Relaxed structures: SrMg5

In SrMg5, one Sr atom in 12 was replaced by Ca or Ba. All runs used one cell of 72 atoms, in which the atoms and the lattice relaxed.

SrMg5 (P6/mmm), relaxed in HISS:
{"group": "P6/mmm", "cell": {"a": 6.232, "c": 5.038}, "sites": [["Mg", "2c", "1/3", "2/3", 0], ["Mg", "3g", 0, 0.5, 0.5], ["Sr", "1a", 0, 0, 0]]}

Ca substituting for Sr in SrMg5 (P6/mmm), 1 in 12, relaxed in r2SCAN:
{"group": "P6/mmm", "cell": {"a": 12.387, "c": 15.051}, "sites": [["Ca", "1a", 0, 0, 0], ["Mg", "2c", "1/3", "2/3", 0], ["Mg", "4h", "1/3", "2/3", 0.3327], ["Mg", "6k", 0, 0.25, 0.5], ["Mg", "6l", 0.1639, 0.3277, 0], ["Mg", "6m", 0.2501, 0.5002, 0.5], ["Mg", "12n", 0, 0.2489, 0.1668], ["Mg", "12o", 0.1668, 0.3335, 0.3334], ["Mg", "12o", 0.2497, 0.4994, 0.1658], ["Sr", "2e", 0, 0, 0.3343], ["Sr", "3f", 0, 0.5, 0], ["Sr", "6i", 0, 0.5, 0.3331]]}

Ca substituting for Sr in SrMg5 (P6/mmm), 1 in 12, relaxed in PBEsol:
{"group": "P6/mmm", "cell": {"a": 12.279, "c": 15.024}, "sites": [["Ca", "1a", 0, 0, 0], ["Mg", "2c", "1/3", "2/3", 0], ["Mg", "4h", "1/3", "2/3", 0.3327], ["Mg", "6k", 0, 0.25, 0.5], ["Mg", "6l", 0.164, 0.3279, 0], ["Mg", "6m", 0.2501, 0.5002, 0.5], ["Mg", "12n", 0, 0.2491, 0.1669], ["Mg", "12o", 0.1668, 0.3336, 0.3334], ["Mg", "12o", 0.2497, 0.4995, 0.1658], ["Sr", "2e", 0, 0, 0.3342], ["Sr", "3f", 0, 0.5, 0], ["Sr", "6i", 0, 0.5, 0.3331]]}

Ca substituting for Sr in SrMg5 (P6/mmm), 1 in 12, relaxed in HSE06:
{"group": "P6/mmm", "cell": {"a": 12.422, "c": 15.078}, "sites": [["Ca", "1a", 0, 0, 0], ["Mg", "2c", "1/3", "2/3", 0], ["Mg", "4h", "1/3", "2/3", 0.3327], ["Mg", "6k", 0, 0.2499, 0.5], ["Mg", "6l", 0.164, 0.3279, 0], ["Mg", "6m", 0.2501, 0.5003, 0.5], ["Mg", "12n", 0, 0.2491, 0.1668], ["Mg", "12o", 0.1668, 0.3336, 0.3334], ["Mg", "12o", 0.2497, 0.4994, 0.1657], ["Sr", "2e", 0, 0, 0.3343], ["Sr", "3f", 0, 0.5, 0], ["Sr", "6i", 0, 0.5, 0.3332]]}

Ca substituting for Sr in SrMg5 (P6/mmm), 1 in 12, relaxed in HISS:
{"group": "P6/mmm", "cell": {"a": 12.444, "c": 15.109}, "sites": [["Ca", "1a", 0, 0, 0], ["Mg", "2c", "1/3", "2/3", 0], ["Mg", "4h", "1/3", "2/3", 0.3328], ["Mg", "6k", 0, 0.2499, 0.5], ["Mg", "6l", 0.1642, 0.3284, 0], ["Mg", "6m", 0.2501, 0.5003, 0.5], ["Mg", "12n", 0, 0.2492, 0.1667], ["Mg", "12o", 0.1667, 0.3335, 0.3334], ["Mg", "12o", 0.2497, 0.4995, 0.1658], ["Sr", "2e", 0, 0, 0.3343], ["Sr", "3f", 0, 0.5, 0], ["Sr", "6i", 0, 0.5, 0.3332]]}

Ba substituting for Sr in SrMg5 (P6/mmm), 1 in 12, relaxed in r2SCAN:
{"group": "P6/mmm", "cell": {"a": 12.43, "c": 15.07}, "sites": [["Ba", "1a", 0, 0, 0], ["Mg", "2c", "1/3", "2/3", 0], ["Mg", "4h", "1/3", "2/3", 0.334], ["Mg", "6k", 0, 0.2501, 0.5], ["Mg", "6l", 0.1688, 0.3375, 0], ["Mg", "6m", 0.2499, 0.4998, 0.5], ["Mg", "12n", 0, 0.2512, 0.167], ["Mg", "12o", 0.1667, 0.3334, 0.3334], ["Mg", "12o", 0.2503, 0.5005, 0.1675], ["Sr", "2e", 0, 0, 0.3334], ["Sr", "3f", 0, 0.5, 0], ["Sr", "6i", 0, 0.5, 0.3336]]}

Ba substituting for Sr in SrMg5 (P6/mmm), 1 in 12, relaxed in PBEsol:
{"group": "P6/mmm", "cell": {"a": 12.316, "c": 15.038}, "sites": [["Ba", "1a", 0, 0, 0], ["Mg", "2c", "1/3", "2/3", 0], ["Mg", "4h", "1/3", "2/3", 0.3339], ["Mg", "6k", 0, 0.2502, 0.5], ["Mg", "6l", 0.1685, 0.337, 0], ["Mg", "6m", 0.2499, 0.4997, 0.5], ["Mg", "12n", 0, 0.2508, 0.1668], ["Mg", "12o", 0.1666, 0.3333, 0.3334], ["Mg", "12o", 0.2502, 0.5004, 0.1674], ["Sr", "2e", 0, 0, 0.3332], ["Sr", "3f", 0, 0.5, 0], ["Sr", "6i", 0, 0.5, 0.3335]]}

Ba substituting for Sr in SrMg5 (P6/mmm), 1 in 12, relaxed in HSE06:
{"group": "P6/mmm", "cell": {"a": 12.462, "c": 15.1}, "sites": [["Ba", "1a", 0, 0, 0], ["Mg", "2c", "1/3", "2/3", 0], ["Mg", "4h", "1/3", "2/3", 0.334], ["Mg", "6k", 0, 0.2502, 0.5], ["Mg", "6l", 0.1686, 0.3373, 0], ["Mg", "6m", 0.2499, 0.4997, 0.5], ["Mg", "12n", 0, 0.2508, 0.167], ["Mg", "12o", 0.1667, 0.3334, 0.3334], ["Mg", "12o", 0.2502, 0.5005, 0.1675], ["Sr", "2e", 0, 0, 0.3333], ["Sr", "3f", 0, 0.5, 0], ["Sr", "6i", 0, 0.5, 0.3335]]}

Ba substituting for Sr in SrMg5 (P6/mmm), 1 in 12, relaxed in HISS:
{"group": "P6/mmm", "cell": {"a": 12.482, "c": 15.131}, "sites": [["Ba", "1a", 0, 0, 0], ["Mg", "2c", "1/3", "2/3", 0], ["Mg", "4h", "1/3", "2/3", 0.334], ["Mg", "6k", 0, 0.2502, 0.5], ["Mg", "6l", 0.1686, 0.3371, 0], ["Mg", "6m", 0.2499, 0.4998, 0.5], ["Mg", "12n", 0, 0.2508, 0.167], ["Mg", "12o", 0.1667, 0.3334, 0.3334], ["Mg", "12o", 0.2502, 0.5005, 0.1675], ["Sr", "2e", 0, 0, 0.3333], ["Sr", "3f", 0, 0.5, 0], ["Sr", "6i", 0, 0.5, 0.3335]]}
